Relaxed structures: CrTiCN

Films of CrTiCN with (110) faces were cut to different thicknesses. Each has the bulk's composition, and bare surfaces. Indices refer to the conventional cell of the ordered crystal (P4/mmm). The in-plane lattice was held at the bulk's, and all atoms relaxed.

The (110) surface of CrTiCN (P4/mmm), 4.2 Å film, relaxed in LDA (Quantum ESPRESSO) (doubtful):
8
Lattice="4.0553 0 0 0 4.1639 0 0 0 15.0835" pbc="T T F"
N 0 0 6.489
Ti 2.028 0 6.502
C 2.028 2.082 6.541
Cr 0 2.082 6.725
Cr 0 0 8.359
C 2.028 0 8.542
N 0 2.082 8.595
Ti 2.028 2.082 8.582

The (110) surface of CrTiCN (P4/mmm), 8.3 Å film, relaxed in LDA (Quantum ESPRESSO) (doubtful):
16
Lattice="4.0553 0 0 0 4.1639 0 0 0 19.2506" pbc="T T F"
N 0 0 6.501
Ti 2.028 0 6.527
C 2.028 2.082 6.479
Cr 0 2.082 6.723
Cr 0 0 8.444
C 2.028 0 8.537
N 0 2.082 8.603
Ti 2.028 2.082 8.609
N 0 0 10.647
Ti 2.028 0 10.642
C 2.028 2.082 10.714
Cr 0 2.082 10.806
Cr 0 0 12.527
N 0 2.082 12.75
Ti 2.028 2.082 12.724
C 2.028 0 12.772
